Trigonal MgZnTiSnO6 from first principles

This crystal was derived from ZnSnO3 (R-3) by replacing 50% of the Sn by Hf in an ordered pattern, then replacing Hf by Ti, then replacing 50% of the Zn by Mg in an ordered pattern.

Our DFT code relaxed the cell in r2SCAN, with our DFT code's soft PAW datasets, plane waves to 500 eV, Gaussian smearing of 0.02 eV. That geometry also served for the hybrid HSE06 (VASP). A copy was also relaxed with PBEsol (our DFT code).

Computing times, on virtual CPUs of a shared AMD EPYC server
Method | k-points | One run
r2SCAN (our DFT code) | 6×6×6 | 51 s on 1 CPU
PBEsol (our DFT code) | 6×6×6 | 27 s on 1 CPU
r2SCAN+D3(BJ) (our DFT code) | 6×6×6 | 24 s on 1 CPU
DD-PBE0 (VASP) | 3×3×3 | not given
HSE06 (VASP) | 3×3×3 | not given
RPA@r2SCAN (VASP) | n/a | not given
HSE06+BSE (VASP) | 6×6×6 | not given
One run is the wall time to compute the 10-atom cell from scratch, at fixed geometry with those k-points, plus any analysis of its bands, orbitals and charges, which differs between methods. One run of DD-PBE0 (VASP) leaves out the run for its permittivity. The time of a method with +BSE in its name includes its semilocal bands and screening, but not the run whose gap it borrows. The RPA's time for a cell covers about twenty starts of its program, on the primitive cell and several k-meshes, which count as one run.

The crystal is trigonal (R3). Its primitive cell in JSON:
{"lattice_angstrom": [[2.5906, 1.4957, 4.6713], [-2.5906, 1.4957, 4.6713], [0.0, -2.9913, 4.6713]], "species": ["O", "O", "O", "O", "O", "O", "Mg", "Zn", "Ti", "Sn"], "fractional": [[0.0467, 0.4576, 0.744], [0.9316, 0.558, 0.277], [0.4576, 0.744, 0.0467], [0.558, 0.277, 0.9316], [0.744, 0.0467, 0.4576], [0.277, 0.9316, 0.558], [0.8545, 0.8545, 0.8545], [0.1326, 0.1326, 0.1326], [0.6453, 0.6453, 0.6453], [0.3527, 0.3527, 0.3527]]}

Property | Method and value
Band gap (eV) | r2SCAN gives 3.30, HSE06 gives 4.59, PBEsol gives 2.78
Formation energy (eV/atom) | r2SCAN gives −2.465, PBEsol gives −2.292
Volume per atom (Å³) | r2SCAN gives 10.86, PBEsol gives 10.85
Mean static permittivity | r2SCAN gives 17.1, PBEsol gives 18.4

In r2SCAN the gap is nearly direct; the valence edge is mainly O p. Excitons were added by the Bethe-Salpeter equation (HSE06+BSE, in VASP), on PBEsol bands moved rigidly to the gap of HSE06. In tests, such excitons' binding energies lay up to 35% above those of published calculations. The ions are held still. In a polar crystal their screening weakens the real binding, at times severalfold if it is well under 1 eV. The equation's k-mesh and limited bands can put its refractive index 5% off, or 10% near the absorption edge. HSE06's gap is often 1 to 3 eV too narrow in a wide-gap crystal, and about 1 eV in a thin film, which puts the excitons too low by as much, and an index up to 15% too high. In HSE06+BSE, the lowest direct exciton's binding energy is 0.48 eV, the lowest bright exciton's energy is 4.14 eV and the mean refractive index at 589 nm is 2.20. The binding energy counts from the smallest direct gap, and that exciton is bright.

At 0 K, r2SCAN finds no imaginary vibration at the zone centre. Its r2SCAN energy of mixing from Zn2TiSnO6 and Mg2TiSnO6 in the R3 structure is −9 meV/atom. The RPA's numerical error is about 5 meV per atom in a crystal with a clear gap and 15 in one without, or at times three times that, so it doesn't resolve smaller differences. In RPA@r2SCAN (VASP), at the r2SCAN geometry, this crystal's formation energy from the elements is −2.483 eV/atom, and its energy of mixing from Zn2TiSnO6 and Mg2TiSnO6 in the R3 structure is −6.9 meV/atom.